Relaxed structures: Zn3CdO2S2

Biaxial strain was applied to Zn3CdO2S2 in the (001) plane. Positive strain is tensile. Indices refer to the conventional cell of the ordered crystal (C2). The atoms and the rest of the lattice relaxed, so that the only stress is the imposed one.

Zn3CdO2S2 (C2), relaxed in r2SCAN (our DFT code):
{"group": "C2", "cell": {"a": 11.132, "b": 5.051, "c": 5.134, "beta": 115.21}, "sites": [["Cd", "2a", 0, 0.938, 0], ["O", "4c", 0.1346, 0.1376, 0.405], ["S", "4c", 0.1307, 0.6021, 0.868], ["Zn", "2b", 0, 0.3234, 0.5], ["Zn", "4c", 0.2496, 0.8796, 0.6951]]}

Zn3CdO2S2 (C2), relaxed in OFR2 (VASP):
{"group": "C2", "cell": {"a": 11.12, "b": 5.047, "c": 5.117, "beta": 115.25}, "sites": [["Cd", "2a", 0, 0.9357, 0], ["O", "4c", 0.1346, 0.1381, 0.4048], ["S", "4c", 0.1311, 0.6021, 0.8677], ["Zn", "2b", 0, 0.3241, 0.5], ["Zn", "4c", 0.2497, 0.8799, 0.696]]}

Zn3CdO2S2 (C2), relaxed in HSE03 (our DFT code):
{"group": "C2", "cell": {"a": 11.16, "b": 5.091, "c": 5.168, "beta": 115.5}, "sites": [["Cd", "2a", 0, 0.9342, 0], ["O", "4c", 0.1338, 0.1373, 0.4027], ["S", "4c", 0.1308, 0.604, 0.8682], ["Zn", "2b", 0, 0.3231, 0.5], ["Zn", "4c", 0.2497, 0.8801, 0.694]]}

Zn3CdO2S2 (C2), +1% biaxial strain in the (001) plane, relaxed in r2SCAN (our DFT code):
{"group": "C2", "cell": {"a": 11.243, "b": 5.102, "c": 5.072, "beta": 115.2}, "sites": [["Cd", "2b", 0, 0.684, 0.5], ["O", "4c", 0.1342, 0.8885, 0.9047], ["S", "4c", 0.1311, 0.3536, 0.3675], ["Zn", "2a", 0, 0.0732, 0], ["Zn", "4c", 0.2499, 0.6293, 0.1938]]}

Zn3CdO2S2 (C2), +1% biaxial strain in the (001) plane, relaxed in PBEsol (our DFT code):
{"group": "C2", "cell": {"a": 11.206, "b": 5.085, "c": 5.044, "beta": 115.34}, "sites": [["Cd", "2b", 0, 0.6801, 0.5], ["O", "4c", 0.1339, 0.8887, 0.9035], ["S", "4c", 0.1314, 0.3547, 0.3672], ["Zn", "2a", 0, 0.0737, 0], ["Zn", "4c", 0.25, 0.1297, 0.8049]]}

Zn3CdO2S2 (C2), +1% biaxial strain in the (001) plane, relaxed in HSE03 (our DFT code):
{"group": "C2", "cell": {"a": 11.272, "b": 5.142, "c": 5.108, "beta": 115.51}, "sites": [["Cd", "2b", 0, 0.6805, 0.5], ["O", "4c", 0.1335, 0.8881, 0.9023], ["S", "4c", 0.1311, 0.3555, 0.3676], ["Zn", "2a", 0, 0.0727, 0], ["Zn", "4c", 0.2499, 0.1298, 0.8071]]}

Zn3CdO2S2 (C2), +1% biaxial strain in the (001) plane, relaxed in HSE06 (our DFT code):
{"group": "C2", "cell": {"a": 11.264, "b": 5.139, "c": 5.105, "beta": 115.5}, "sites": [["Cd", "2b", 0, 0.6805, 0.5], ["O", "4c", 0.1335, 0.8881, 0.9022], ["S", "4c", 0.1311, 0.3555, 0.3676], ["Zn", "2a", 0, 0.0727, 0], ["Zn", "4c", 0.2499, 0.1298, 0.807]]}

Zn3CdO2S2 (C2), +2% biaxial strain in the (001) plane, relaxed in r2SCAN (our DFT code):
{"group": "C2", "cell": {"a": 11.355, "b": 5.153, "c": 5.008, "beta": 115.17}, "sites": [["Cd", "2b", 0, 0.6803, 0.5], ["O", "4c", 0.1338, 0.8892, 0.9043], ["S", "4c", 0.1315, 0.3551, 0.3669], ["Zn", "2a", 0, 0.0729, 0], ["Zn", "4c", 0.2498, 0.1291, 0.8075]]}

Zn3CdO2S2 (C2), +2% biaxial strain in the (001) plane, relaxed in PBEsol (our DFT code):
{"group": "C2", "cell": {"a": 11.317, "b": 5.135, "c": 4.979, "beta": 115.3}, "sites": [["Cd", "2b", 0, 0.6765, 0.5], ["O", "4c", 0.1336, 0.8895, 0.9032], ["S", "4c", 0.1317, 0.3561, 0.3665], ["Zn", "2a", 0, 0.0733, 0], ["Zn", "4c", 0.2497, 0.1294, 0.8062]]}

Zn3CdO2S2 (C2), +2% biaxial strain in the (001) plane, relaxed in HSE03 (our DFT code):
{"group": "C2", "cell": {"a": 11.384, "b": 5.193, "c": 5.048, "beta": 115.49}, "sites": [["Cd", "2b", 0, 0.6771, 0.5], ["O", "4c", 0.1331, 0.8887, 0.9019], ["S", "4c", 0.1314, 0.3569, 0.367], ["Zn", "2a", 0, 0.0724, 0], ["Zn", "4c", 0.2496, 0.1296, 0.8081]]}

Zn3CdO2S2 (C2), +2% biaxial strain in the (001) plane, relaxed in HSE06 (our DFT code):
{"group": "C2", "cell": {"a": 11.376, "b": 5.19, "c": 5.044, "beta": 115.48}, "sites": [["Cd", "2b", 0, 0.6771, 0.5], ["O", "4c", 0.1331, 0.8887, 0.9018], ["S", "4c", 0.1314, 0.3569, 0.367], ["Zn", "2a", 0, 0.0724, 0], ["Zn", "4c", 0.2496, 0.1296, 0.8081]]}

Zn3CdO2S2 (C2), +3% biaxial strain in the (001) plane, relaxed in r2SCAN (our DFT code):
{"group": "C2", "cell": {"a": 11.467, "b": 5.203, "c": 4.943, "beta": 115.13}, "sites": [["Cd", "2b", 0, 0.6768, 0.5], ["O", "4c", 0.1334, 0.8899, 0.9039], ["S", "4c", 0.1319, 0.3565, 0.3663], ["Zn", "2a", 0, 0.0727, 0], ["Zn", "4c", 0.2495, 0.1289, 0.8089]]}

Zn3CdO2S2 (C2), +3% biaxial strain in the (001) plane, relaxed in PBEsol (our DFT code):
{"group": "C2", "cell": {"a": 11.429, "b": 5.186, "c": 4.912, "beta": 115.23}, "sites": [["Cd", "2b", 0, 0.6734, 0.5], ["O", "4c", 0.1332, 0.8901, 0.9029], ["S", "4c", 0.132, 0.3575, 0.3658], ["Zn", "2a", 0, 0.0731, 0], ["Zn", "4c", 0.2494, 0.1291, 0.8075]]}

Zn3CdO2S2 (C2), +3% biaxial strain in the (001) plane, relaxed in OFR2 (VASP):
{"group": "C2", "cell": {"a": 11.454, "b": 5.199, "c": 4.92, "beta": 115.19}, "sites": [["Cd", "2b", 0, 0.6746, 0.5], ["O", "4c", 0.1335, 0.8905, 0.9039], ["S", "4c", 0.1322, 0.3566, 0.3656], ["Zn", "2a", 0, 0.0727, 0], ["Zn", "4c", 0.2495, 0.1292, 0.808]]}

Zn3CdO2S2 (C2), +3% biaxial strain in the (001) plane, relaxed in HSE03 (our DFT code):
{"group": "C2", "cell": {"a": 11.496, "b": 5.244, "c": 4.986, "beta": 115.46}, "sites": [["Cd", "2b", 0, 0.674, 0.5], ["O", "4c", 0.1328, 0.8893, 0.9015], ["S", "4c", 0.1317, 0.3582, 0.3664], ["Zn", "2a", 0, 0.0722, 0], ["Zn", "4c", 0.2493, 0.1294, 0.8092]]}

Zn3CdO2S2 (C2), +3% biaxial strain in the (001) plane, relaxed in HSE06 (our DFT code):
{"group": "C2", "cell": {"a": 11.487, "b": 5.24, "c": 4.982, "beta": 115.45}, "sites": [["Cd", "2b", 0, 0.674, 0.5], ["O", "4c", 0.1327, 0.8892, 0.9015], ["S", "4c", 0.1317, 0.3582, 0.3664], ["Zn", "2a", 0, 0.0723, 0], ["Zn", "4c", 0.2493, 0.1294, 0.8092]]}

Zn3CdO2S2 (C2), +3% biaxial strain in the (001) plane, other dimensions held, relaxed in r2SCAN (our DFT code):
{"group": "C2", "cell": {"a": 11.465, "b": 5.203, "c": 5.162, "beta": 115.86}, "sites": [["Cd", "2b", 0, 0.6799, 0.5], ["O", "4c", 0.134, 0.8893, 0.9038], ["S", "4c", 0.1312, 0.3553, 0.3669], ["Zn", "2a", 0, 0.0727, 0], ["Zn", "4c", 0.2498, 0.1291, 0.8067]]}

Zn3CdO2S2 (C2), +3% biaxial strain in the (001) plane, other dimensions held, relaxed in PBEsol (our DFT code):
{"group": "C2", "cell": {"a": 11.427, "b": 5.186, "c": 5.135, "beta": 116.0}, "sites": [["Cd", "2b", 0, 0.6761, 0.5], ["O", "4c", 0.1337, 0.8895, 0.9028], ["S", "4c", 0.1315, 0.3565, 0.3668], ["Zn", "2a", 0, 0.0734, 0], ["Zn", "4c", 0.2497, 0.1292, 0.8052]]}

Zn3CdO2S2 (C2), +3% biaxial strain in the (001) plane, other dimensions held, relaxed in HSE03 (our DFT code):
{"group": "C2", "cell": {"a": 11.496, "b": 5.244, "c": 5.196, "beta": 116.16}, "sites": [["Cd", "2b", 0, 0.6766, 0.5], ["O", "4c", 0.1333, 0.8888, 0.9016], ["S", "4c", 0.1311, 0.3572, 0.3672], ["Zn", "2a", 0, 0.0724, 0], ["Zn", "4c", 0.2496, 0.1295, 0.8072]]}

Zn3CdO2S2 (C2), +3% biaxial strain in the (001) plane, other dimensions held, relaxed in HSE06 (our DFT code):
{"group": "C2", "cell": {"a": 11.487, "b": 5.24, "c": 5.193, "beta": 116.15}, "sites": [["Cd", "2b", 0, 0.6766, 0.5], ["O", "4c", 0.1333, 0.8888, 0.9015], ["S", "4c", 0.1311, 0.3572, 0.3672], ["Zn", "2a", 0, 0.0724, 0], ["Zn", "4c", 0.2496, 0.1295, 0.8072]]}
